Hexagonal ZrNi7 from first principles

This crystal was modelled from NbNi7 (P-6m2) by replacing Nb by Zr.

Method
The geometry is from r2SCAN (our DFT code, 500 eV cutoff) under symmetry constraints. Single-point runs followed with PBEsol+SOC (VASP). Values from PBEsol (our DFT code) and the machine-learned potential PET-OMat-S follow a separate relaxation.

Computing times, on virtual CPUs of a shared AMD EPYC server
Method | k-points | One run
r2SCAN (our DFT code) | 9×9×9 | 2.9 min on 2 CPUs
PBEsol (our DFT code) | 9×9×9 | 1.7 min on 1 CPU
PBEsol+SOC (VASP) | 9×9×9 | not given
r2SCAN (our DFT code, second run) | 9×9×9 | 1.9 min on 1 CPU
HSE06 (our DFT code) | 7×7×7 | 87 s on 12 CPUs
PET-OMat-S | n/a | under 1 s on 1 CPU
PBEsol+DMFT (w2dynamics) | 12×12×12 | not given
One run is the wall time to compute the 8-atom cell from scratch, at fixed geometry with those k-points, plus any analysis of its bands, orbitals and charges, which differs between methods. DMFT's k-points and times are for primitive cells, which can have fewer atoms, and one run covers its bands and all the iterations of its loop.

r2SCAN tends to overstate a metal's moments. The density of states is a broadened average over interpolated bands, and can be 20% or more from the value at the Fermi level itself. The spins were started parallel, and another order may lie lower.

Structure
data_ZrNi7
_symmetry_space_group_name_H-M 'P-6m2'
_symmetry_Int_Tables_number 187
_cell_length_a 5.114
_cell_length_b 5.114
_cell_length_c 4.13
_cell_angle_alpha 90
_cell_angle_beta 90
_cell_angle_gamma 120
loop_
_atom_site_label
_atom_site_fract_x
_atom_site_fract_y
_atom_site_fract_z
Ni1 0 0 0.5
Ni2 0.1649 0.3299 0
Ni3 0.0227 0.5114 0.5
Zr1 0.6667 0.3333 0

Stability
At 0 K, PBEsol finds no imaginary vibration at the zone centre.

Properties
Formation energy (eV/atom): r2SCAN gives −0.094, PBEsol gives −0.154, PET-OMat-S gives −0.154
Spin moment per atom (μB): r2SCAN gives 0.30, PBEsol gives 0.14, PBEsol+SOC gives 0.14
Volume per atom (Å³): r2SCAN gives 11.69, PBEsol gives 11.52, PET-OMat-S gives 11.92
Bulk modulus (GPa): r2SCAN gives 193, PBEsol gives 203, PET-OMat-S gives 182
Density of states at E_F (states/eV per atom): r2SCAN gives 1.33, PBEsol gives 1.54, PBEsol+SOC gives 1.57
Shear modulus (GPa): r2SCAN gives 58, PBEsol gives 68, PET-OMat-S gives 62

It has no band gap in r2SCAN, and the states at the Fermi level are mainly Ni d. Dynamical mean-field theory (PBEsol+DMFT in w2dynamics; U = 8.5 eV and J = 0.93 eV on Ni d) describes the paramagnet at 600 K. Such results depend on U and J. The paramagnet is a Fermi liquid. It has a mass enhancement of 1.8 and no large unscreened d moment.